Cubic Sc4Bi3Se from first principles

This crystal was modelled from Sc4Bi3Se (Cmmm) by rearranging the Se and Bi atoms into a pattern of space group Immm.

How was it computed?
Structure relaxed by r2SCAN in the program VASP. Relaxed separately: PBEsol (VASP) and the machine-learned potential SevenNet-0.

Computing times, on virtual CPUs of a shared Intel Xeon server
Method | k-points | One run
r2SCAN (VASP) | 6×6×6 | 3.8 min on 12 CPUs
PBEsol (VASP) | 6×6×6 | 2.6 min on 6 CPUs
MS-B86bl (VASP) | 6×6×6 | 5.2 min on 8 CPUs
SevenNet-0 | n/a | under 1 s on 1 CPU
One run is the wall time to compute the 16-atom cell from scratch, at fixed geometry with those k-points, plus any analysis of its bands, orbitals and charges, which differs between methods.

The density of states is a broadened average over interpolated bands, and can be 20% or more from the value at the Fermi level itself. The k-mesh alone can make changes of about 3% in the density of states, so its trend here is hardly resolved.

Where are the atoms?
data_Sc4Bi3Se
_symmetry_space_group_name_H-M 'Pm-3m'
_symmetry_Int_Tables_number 221
_cell_length_a 5.901
_cell_length_b 5.901
_cell_length_c 5.901
_cell_angle_alpha 90
_cell_angle_beta 90
_cell_angle_gamma 90
loop_
_atom_site_label
_atom_site_fract_x
_atom_site_fract_y
_atom_site_fract_z
Sc1 0 0 0.5
Sc2 0.5 0.5 0.5
Se1 0 0 0
Bi1 0 0.5 0.5

What does the calculation predict?
Property | r2SCAN | PBEsol | SevenNet-0
Formation energy (eV/atom) | −1.054 | −0.920 | −0.912
Volume per atom (Å³) | 25.69 | 24.77 | 25.82
Bulk modulus (GPa) | n/a | 69 | 65
Density of states within 0.4 eV of E_F (states/eV per atom) | 0.39 | 0.40 | n/a
Shear modulus (GPa) | n/a | 37 | 23
Debye temperature from elasticity (K) | n/a | 255 | 203

It has no band gap in r2SCAN, and the states at the Fermi level are mainly Sc d.

What is known of its stability?
At 0 K, PBEsol finds no imaginary vibration at the zone centre, though SevenNet-0 finds it unstable, with imaginary vibration at the zone centre (down to 77i cm⁻¹). In r2SCAN another ordering, of space group Cmmm, lies 13 meV/atom lower.